Relaxed structures: PtCuZn3

Films of PtCuZn3 with (001) faces were cut to different thicknesses. Each has the bulk's composition, and bare surfaces. Indices refer to the conventional cell of the ordered crystal (C2/c). The in-plane lattice was held at the bulk's, and all atoms relaxed.

The (001) surface of PtCuZn3 (C2/c), 4.3 Å film, relaxed in r2SCAN:
10
Lattice="7.1503 0.0091 0 -1.4676 4.3308 0 0 0 15.1626" pbc="T T F"
Zn 5.922 1.57 6.3
Zn 3.37 0.709 6.415
Zn -0.748 4.159 6.372
Cu 1.312 2.331 6.583
Pt 3.926 3.287 6.642
Pt 0.741 4.05 8.52
Cu 4.823 0.675 8.579
Zn 2.765 2.298 8.748
Zn 5.414 3.178 8.791
Zn 0.212 1.436 8.863

The (001) surface of PtCuZn3 (C2/c), 4.3 Å film, relaxed in PBEsol:
10
Lattice="7.1053 -0.0041 0 -1.4664 4.3271 0 0 0 15.1626" pbc="T T F"
Zn 5.881 1.57 6.332
Zn 3.342 0.709 6.409
Zn -0.756 4.167 6.388
Cu 1.309 2.335 6.59
Pt 3.882 3.283 6.643
Pt 0.742 4.035 8.519
Cu 4.781 0.655 8.572
Zn 0.21 1.42 8.831
Zn 2.749 2.281 8.754
Zn 5.38 3.151 8.774

The (001) surface of PtCuZn3 (C2/c), 6.5 Å film, relaxed in r2SCAN:
15
Lattice="7.1503 0.0091 0 -1.4676 4.3308 0 0 0 17.3253" pbc="T T F"
Zn 5.92 1.544 6.306
Zn -0.705 4.159 6.353
Zn 3.369 0.672 6.454
Cu 1.307 2.368 6.56
Pt 3.926 3.25 6.61
Cu 4.865 0.534 8.663
Zn 0.209 1.37 8.663
Zn 2.776 2.24 8.663
Zn 5.424 3.137 8.663
Pt 0.773 3.975 8.663
Pt 4.303 2.136 10.716
Cu 1.688 1.245 10.765
Zn 2.294 3.846 10.871
Zn 6.317 0.372 11.019
Zn -0.289 2.931 10.973

The (001) surface of PtCuZn3 (C2/c), 6.5 Å film, relaxed in PBEsol:
15
Lattice="7.1053 -0.0041 0 -1.4664 4.3271 0 0 0 17.3253" pbc="T T F"
Zn 5.872 1.551 6.324
Zn -0.714 4.172 6.37
Zn 3.338 0.685 6.457
Cu 1.293 2.381 6.573
Pt 3.884 3.262 6.614
Cu 4.828 0.522 8.663
Zn 0.203 1.367 8.663
Zn 2.758 2.232 8.663
Zn 5.382 3.122 8.663
Pt 0.766 3.97 8.663
Pt 4.278 2.1 10.711
Cu 1.685 1.224 10.752
Zn 2.278 3.814 10.868
Zn 6.283 0.34 11.001
Zn -0.286 2.909 10.955

The (001) surface of PtCuZn3 (C2/c), 8.7 Å film, relaxed in r2SCAN:
20
Lattice="7.1503 0.0091 0 -1.4676 4.3308 0 0 0 19.4879" pbc="T T F"
Zn 5.916 1.519 6.279
Zn 3.376 0.657 6.409
Zn -0.708 4.133 6.352
Cu 1.326 2.345 6.556
Pt 3.922 3.244 6.607
Zn 0.238 1.356 8.635
Pt 0.789 3.973 8.642
Cu 4.856 0.556 8.651
Zn 2.804 2.224 8.694
Zn 5.394 3.109 8.671
Cu 1.73 1.117 10.837
Pt 4.33 2.03 10.846
Zn -0.275 2.894 10.817
Zn 2.315 3.78 10.794
Zn 6.349 0.316 10.853
Pt 1.197 2.76 12.881
Cu 3.792 3.659 12.932
Zn 3.21 1.016 13.079
Zn 5.827 1.87 13.136
Zn 0.67 0.154 13.209

The (001) surface of PtCuZn3 (C2/c), 8.7 Å film, relaxed in PBEsol:
20
Lattice="7.1053 -0.0041 0 -1.4664 4.3271 0 0 0 19.4879" pbc="T T F"
Zn 5.863 1.542 6.306
Zn 3.341 0.683 6.421
Zn -0.725 4.161 6.371
Cu 1.307 2.368 6.571
Pt 3.874 3.268 6.623
Zn 0.229 1.361 8.64
Pt 0.776 3.975 8.642
Cu 4.819 0.553 8.661
Zn 2.781 2.223 8.7
Zn 5.352 3.101 8.678
Zn 6.313 0.297 10.848
Cu 1.723 1.105 10.827
Pt 4.299 2.01 10.846
Zn -0.276 2.885 10.81
Zn 2.295 3.763 10.788
Pt 1.201 2.717 12.865
Cu 3.768 3.617 12.917
Zn 3.202 0.975 13.067
Zn 5.801 1.824 13.117
Zn 0.679 0.117 13.182
